Crystal record: SbB3As4 (P-4m2)

This crystal was derived from AlB3N4 (P-4m2; itself made from BN by substitution) by replacing Al by In, then replacing N by As, then replacing In by Sb.

How was it computed?
Structure relaxed by PBEsol in our DFT code. Relaxed separately: the hybrid HSE06 (our DFT code) and the machine-learned potential PET-MAD-S 1.6.

Computing times, on virtual CPUs of a shared Intel Xeon server
Method | k-points | One run
PBEsol (our DFT code) | 11×11×4 | 66 s on 1 CPU
r2SCAN (VASP) | 11×11×4 | not given
HSE06 (our DFT code) | 9×9×3 | 2.3 min on 4 CPUs
RPA@r2SCAN (VASP) | n/a | not given
PET-MAD-S 1.6 | n/a | under 1 s on 1 CPU
One run is the wall time to compute the 8-atom cell from scratch, at fixed geometry with those k-points, plus any analysis of its bands, orbitals and charges, which differs between methods. The RPA's time for a cell covers about twenty starts of its program, on the primitive cell and several k-meshes, which count as one run.

The cell's proportions changed by 27% as it relaxed. A machine-learned potential finds that this structure, once disturbed, distorts and gains at least 63 meV per atom. HSE06 tends to make a metal's bands too wide and its moments too large, so a GGA is often nearer to measurement. The density of states is a broadened average over interpolated bands, and can be 20% or more from the value at the Fermi level itself.

Where are the atoms?
The crystal is tetragonal (P-4m2). Its primitive cell in POSCAR format:
SbB3As4
1.0
3.2928 0 0
0 3.2928 0
0 0 12.506
B As Sb
3 4 1
Direct
0 0 0.806
0.5 0.5 0
0 0 0.194
0 0.5 0.9038
0.5 0 0.0962
0 0.5 0.2906
0.5 0 0.7094
0.5 0.5 0.5

What is known of its stability?
At 0 K, PBEsol finds it unstable, with imaginary vibration at the zone centre (down to 31i cm⁻¹). In PBEsol it is unstable against its elements. The RPA's numerical error is about 5 meV per atom in a crystal with a clear gap and 15 in one without, or at times three times that, so it doesn't resolve smaller differences. In RPA@r2SCAN (VASP), at the PBEsol geometry and so with some strain energy, this crystal's formation energy from the elements is 0.097 eV/atom.

What does the calculation predict?
Formation energy (eV/atom): PBEsol gives 0.141, HSE06 gives 0.115, PET-MAD-S 1.6 gives 0.134
Volume per atom (Å³): PBEsol gives 16.95, HSE06 gives 17.02, PET-MAD-S 1.6 gives 17.21
Density of states at E_F (states/eV per atom): PBEsol gives 0.23, HSE06 gives 0.15
Highest phonon at Γ (cm⁻¹): PBEsol gives 722, HSE06 gives 747, PET-MAD-S 1.6 gives 725

It has no band gap in PBEsol. It has none in HSE06 either. The tight-binding model GFN1-xTB disagrees on the volume per atom, giving 15.70 Å³.